ThPdSn (F-43m)

This crystal was modelled from ThNiSn (F-43m) by replacing Ni by Pd.

Method
We optimised the atoms and lattice with plane-wave r2SCAN in our DFT code, keeping the symmetry. We then ran the hybrid HSE06 (VASP) on the result. For comparison we relaxed it with PBEsol (our DFT code) and the machine-learned potential SevenNet-l3i5.

Computing times, on virtual CPUs of a shared Intel Xeon (Granite Rapids) server
Method | k-points | One run
r2SCAN (our DFT code) | 8×8×8 | 32 s on 1 CPU
r2SCAN (VASP) | 8×8×8 | not given
PBEsol (our DFT code) | 8×8×8 | 12 s on 1 CPU
SCAN (VASP) | 8×8×8 | not given
HSE06 (VASP) | 4×4×4 | not given
SevenNet-l3i5 | n/a | under 1 s on 1 CPU
One run is the wall time to compute the 3-atom cell from scratch, at fixed geometry with those k-points, plus any analysis of its bands, orbitals and charges, which differs between methods.

Spin-orbit coupling is left out of the properties listed below, though the crystal holds Th.

Structure
The crystal is cubic (F-43m). Its primitive cell in POSCAR format:
ThPdSn
1.0
0 3.3895 3.3895
3.3895 0 3.3895
3.3895 3.3895 0
Pd Sn Th
1 1 1
Direct
0 0 0
0.25 0.25 0.25
0.75 0.75 0.75

Properties
Property | r2SCAN | HSE06 | PBEsol | SevenNet-l3i5
Band gap (eV) | 0.43 | 0.55 | 0.34 | n/a
Formation energy (eV/atom) | −0.962 | n/a | −0.888 | −0.872
Volume per atom (Å³) | 25.96 | n/a | 25.20 | 26.26
Bulk modulus (GPa) | n/a | n/a | 109 | 90
Harmonic-mean electron mass (m_e) | 0.271 | n/a | 0.227 | n/a
Harmonic-mean hole mass (m_e) | 0.27 | n/a | n/a | n/a
Shear modulus (GPa) | n/a | n/a | 45 | 26
Debye temperature from elasticity (K) | n/a | n/a | 239 | 186
Highest TO phonon at Γ (cm⁻¹) | 137 | n/a | 140 | 131

In r2SCAN the gap is indirect; the conduction edge is mainly Th d and Pd d.

Stability
At 0 K, r2SCAN finds no imaginary vibration at the zone centre.